Relaxed structures: Mg3Y4Sn

A uniaxial stress strained Mg3Y4Sn along [11-20]. Positive strain is tensile. Indices refer to the conventional cell of the ordered crystal (R-3m). On the cubic axes of the simpler crystal in which Mg and Sn aren't told apart, [11-20] is of the type <110>. The atoms and the rest of the lattice relaxed, so that the only stress is the imposed one.

Mg3Y4Sn (R-3m), relaxed in PBEsol (VASP):
{"group": "R-3m", "cell": {"a": 5.271, "c": 25.839}, "sites": [["Mg", "3a", 0, 0, 0], ["Mg", "6c", 0, 0, 0.2543], ["Sn", "3b", 0, 0, 0.5], ["Y", "6c", 0, 0, 0.1257], ["Y", "6c", 0, 0, 0.3762]]}

Mg3Y4Sn (R-3m), -0.8% uniaxial strain along [11-20], relaxed in r2SCAN (VASP):
{"group": "C2/m", "cell": {"a": 9.277, "b": 5.293, "c": 9.282, "beta": 109.95}, "sites": [["Mg", "2a", 0, 0, 0], ["Mg", "4i", 0.2449, 0.5, 0.2354], ["Sn", "2d", 0, 0.5, 0.5], ["Y", "4i", 0.1237, 0.5, 0.8713], ["Y", "4i", 0.1257, 0, 0.3768]]}

Mg3Y4Sn (R-3m), -0.8% uniaxial strain along [11-20], relaxed in PBEsol (VASP):
{"group": "C2/m", "cell": {"a": 9.166, "b": 5.229, "c": 9.17, "beta": 109.97}, "sites": [["Mg", "2a", 0, 0, 0], ["Mg", "4i", 0.2456, 0.5, 0.2371], ["Sn", "2d", 0, 0.5, 0.5], ["Y", "4i", 0.1237, 0.5, 0.8716], ["Y", "4i", 0.1258, 0, 0.377]]}

Mg3Y4Sn (R-3m), -1.6% uniaxial strain along [11-20], relaxed in r2SCAN (VASP):
{"group": "C2/m", "cell": {"a": 9.315, "b": 5.251, "c": 9.319, "beta": 110.46}, "sites": [["Mg", "2a", 0, 0, 0], ["Mg", "4i", 0.2446, 0.5, 0.2354], ["Sn", "2d", 0, 0.5, 0.5], ["Y", "4i", 0.1236, 0.5, 0.8715], ["Y", "4i", 0.1258, 0, 0.3767]]}

Mg3Y4Sn (R-3m), -1.6% uniaxial strain along [11-20], relaxed in PBEsol (VASP):
{"group": "C2/m", "cell": {"a": 9.205, "b": 5.187, "c": 9.207, "beta": 110.5}, "sites": [["Mg", "2a", 0, 0, 0], ["Mg", "4i", 0.2455, 0.5, 0.2372], ["Sn", "2d", 0, 0.5, 0.5], ["Y", "4i", 0.1236, 0.5, 0.8718], ["Y", "4i", 0.1259, 0, 0.3769]]}

Mg3Y4Sn (R-3m), -2.4% uniaxial strain along [11-20], relaxed in r2SCAN (VASP):
{"group": "C2/m", "cell": {"a": 9.353, "b": 5.208, "c": 9.357, "beta": 110.97}, "sites": [["Mg", "2a", 0, 0, 0], ["Mg", "4i", 0.2445, 0.5, 0.2355], ["Sn", "2d", 0, 0.5, 0.5], ["Y", "4i", 0.1235, 0.5, 0.8717], ["Y", "4i", 0.1259, 0, 0.3766]]}

Mg3Y4Sn (R-3m), -2.4% uniaxial strain along [11-20], relaxed in PBEsol (VASP):
{"group": "C2/m", "cell": {"a": 9.245, "b": 5.144, "c": 9.247, "beta": 111.04}, "sites": [["Mg", "2a", 0, 0, 0], ["Mg", "4i", 0.2455, 0.5, 0.2374], ["Sn", "2d", 0, 0.5, 0.5], ["Y", "4i", 0.1235, 0.5, 0.872], ["Y", "4i", 0.126, 0, 0.3769]]}

Mg3Y4Sn (R-3m), -2.4% uniaxial strain along [11-20], other dimensions held, relaxed in r2SCAN (VASP):
{"group": "C2/m", "cell": {"a": 9.242, "b": 5.208, "c": 9.249, "beta": 109.46}, "sites": [["Mg", "2a", 0, 0, 0], ["Mg", "4i", 0.2446, 0.5, 0.2357], ["Sn", "2d", 0, 0.5, 0.5], ["Y", "4i", 0.1239, 0.5, 0.8721], ["Y", "4i", 0.1255, 0, 0.3763]]}

Mg3Y4Sn (R-3m), -2.4% uniaxial strain along [11-20], other dimensions held, relaxed in PBEsol (VASP):
{"group": "C2/m", "cell": {"a": 9.13, "b": 5.144, "c": 9.135, "beta": 109.46}, "sites": [["Mg", "2a", 0, 0, 0], ["Mg", "4i", 0.2455, 0.5, 0.2376], ["Sn", "2d", 0, 0.5, 0.5], ["Y", "4i", 0.124, 0.5, 0.8725], ["Y", "4i", 0.1257, 0, 0.3765]]}
